Relaxed structures: BaCaPb

Films of BaCaPb were cut with (001), (100) or (101) faces. Each has the bulk's composition, and bare surfaces. Indices refer to the conventional cell of the ordered crystal (P4/nmm). The in-plane lattice was held at the bulk's, and all atoms relaxed.

BaCaPb (P4/nmm), relaxed in LDA (VASP):
{"group": "P4/nmm", "origin": 2, "cell": {"a": 5.165, "c": 8.281}, "sites": [["Ba", "2c", 0.25, 0.25, 0.6448], ["Ca", "2a", 0.25, 0.75, 0], ["Pb", "2c", 0.25, 0.25, 0.2287]]}

BaCaPb (P4/nmm), relaxed in OFR2 (VASP):
{"group": "P4/nmm", "origin": 2, "cell": {"a": 5.238, "c": 8.383}, "sites": [["Ba", "2c", 0.25, 0.25, 0.6436], ["Ca", "2a", 0.25, 0.75, 0], ["Pb", "2c", 0.25, 0.25, 0.2271]]}

The (001) surface of BaCaPb (P4/nmm), 8.4 Å film, relaxed in r2SCAN (our DFT code):
6
Lattice="5.3139 0 0 0 5.3139 0 0 0 18.9531" pbc="T T F"
Ba 0 2.657 6.563
Pb 2.657 0 7.544
Ca 0 0 9.477
Ca 2.657 2.657 9.477
Pb 0 2.657 11.409
Ba 2.657 0 12.39

The (001) surface of BaCaPb (P4/nmm), 8.4 Å film, relaxed in PBEsol (our DFT code):
6
Lattice="5.2335 0 0 0 5.2335 0 0 0 18.9531" pbc="T T F"
Ba 0 2.617 6.596
Pb 2.617 0 7.533
Ca 0 0 9.477
Ca 2.617 2.617 9.477
Pb 0 2.617 11.42
Ba 2.617 0 12.357

The (001) surface of BaCaPb (P4/nmm), 8.4 Å film, relaxed in LDA (VASP):
6
Lattice="5.165 0 0 0 5.165 0 0 0 18.9531" pbc="T T F"
Ba 0 2.583 6.628
Pb 2.583 0 7.56
Ca 0 0 9.477
Ca 2.583 2.583 9.477
Pb 0 2.583 11.393
Ba 2.583 0 12.325

The (100) surface of BaCaPb (P4/nmm), 10.5 Å film, relaxed in r2SCAN (our DFT code):
12
Lattice="5.3139 0 0 0 8.4522 0 0 0 20.8503" pbc="T T F"
Ca 2.657 0.754 6.373
Ba 0 5.649 6.61
Pb 0 2.299 6.876
Pb 2.657 6.742 8.778
Ca 0 0.137 9.132
Ba 2.657 3.149 9.297
Ba 0 5.304 11.553
Ca 2.657 8.315 11.718
Pb 0 1.711 12.072
Pb 2.657 6.153 13.975
Ba 2.657 2.803 14.241
Ca 0 7.698 14.477

The (100) surface of BaCaPb (P4/nmm), 10.5 Å film, relaxed in PBEsol (our DFT code):
12
Lattice="5.2335 0 0 0 8.3839 0 0 0 20.8503" pbc="T T F"
Ca 2.617 0.731 6.445
Ba 0 5.625 6.659
Pb 0 2.323 6.947
Pb 2.617 6.665 8.802
Ca 0 0.142 9.154
Ba 2.617 3.125 9.353
Ba 0 5.259 11.498
Ca 2.617 8.242 11.697
Pb 0 1.719 12.049
Pb 2.617 6.061 13.903
Ba 2.617 2.759 14.191
Ca 0 7.653 14.405

The (100) surface of BaCaPb (P4/nmm), 10.5 Å film, relaxed in LDA (VASP):
12
Lattice="5.165 0 0 0 8.2816 0 0 0 20.8503" pbc="T T F"
Ca 2.583 0.75 6.503
Ba 0 5.596 6.677
Pb 0 2.33 7.024
Pb 2.583 6.598 8.811
Ca 0 0.147 9.179
Ba 2.583 3.108 9.4
Ba 0 5.174 11.45
Ca 2.583 8.135 11.672
Pb 0 1.684 12.04
Pb 2.583 5.952 13.827
Ba 2.583 2.685 14.173
Ca 0 7.532 14.348

The (101) surface of BaCaPb (P4/nmm), 8.9 Å film, relaxed in LDA (VASP):
12
Lattice="9.7603 0 0 0 5.165 0 0 0 21.6878" pbc="T T F"
Pb 6.324 0 6.819
Ca 7.974 2.583 7.267
Ba 4.313 2.583 8.045
Ba 0.869 0 9.277
Ca 6.957 0 9.809
Pb 8.769 2.583 10.663
Pb 3.909 0 11.025
Ca 5.721 2.583 11.879
Ba 2.049 2.583 12.411
Ba 8.366 0 13.643
Ca 4.705 0 14.421
Pb 6.354 2.583 14.868
